Crystal record: Y3In5N8 (Cmm2)

This crystal was modelled from Y3Sc5N8 (Cmm2; itself made from ScN by substitution) by replacing Sc by In.

Structure relaxed by LDA in the program VASP. Also run on that structure: the hybrid HSE03 (VASP). Relaxed separately: the machine-learned potential PET-MAD-S 1.6+D3(BJ).

Computing times, on virtual CPUs of a shared server
Method | k-points | One run
LDA (VASP) | 5×5×4 | 2.9 min on 2 CPUs
HSE03 (VASP) | 3×3×2 | 4.4 min on 16 CPUs
PET-MAD-S 1.6+D3(BJ) | n/a | 1.1 s on 1 CPU
One run is the wall time to compute the 16-atom cell from scratch, at fixed geometry with those k-points, plus any analysis of its bands, orbitals and charges, which differs between methods.

Property | Method and value
Band gap (eV) | LDA gives 1.17, HSE03 gives 1.91
Formation energy (eV/atom) | LDA gives −0.815, PET-MAD-S 1.6+D3(BJ) gives −0.801
Volume per atom (Å³) | LDA gives 12.92, PET-MAD-S 1.6+D3(BJ) gives 13.16
Bulk modulus (GPa) | PET-MAD-S 1.6+D3(BJ) gives 169
Harmonic-mean electron mass (m_e) | LDA gives 0.179

In LDA the gap is nearly direct; the valence edge is mainly N p; the conduction edge is mainly In s and N s.

At 0 K, PET-MAD-S 1.6+D3(BJ) finds no imaginary vibration at the zone centre.

data_Y3In5N8
_symmetry_space_group_name_H-M 'Cmm2'
_symmetry_Int_Tables_number 35
_cell_length_a 6.657
_cell_length_b 9.471
_cell_length_c 6.556
_cell_angle_alpha 90
_cell_angle_beta 90
_cell_angle_gamma 90
loop_
_atom_site_label
_atom_site_fract_x
_atom_site_fract_y
_atom_site_fract_z
N1 0.2428 0 0.5088
N2 0 0.2543 0.74
N3 0.249 0 0.0024
N4 0 0.2502 0.2492
In1 0.25 0.25 0.4982
In2 0 0 0.7497
In3 0 0.5 0.7539
In4 0 0 0.2516
Y1 0.25 0.25 0.9921
Y2 0 0.5 0.2635

Y has 6 N at 2.35 to 2.39 Å; In has 6 N at 2.26 to 2.41 Å.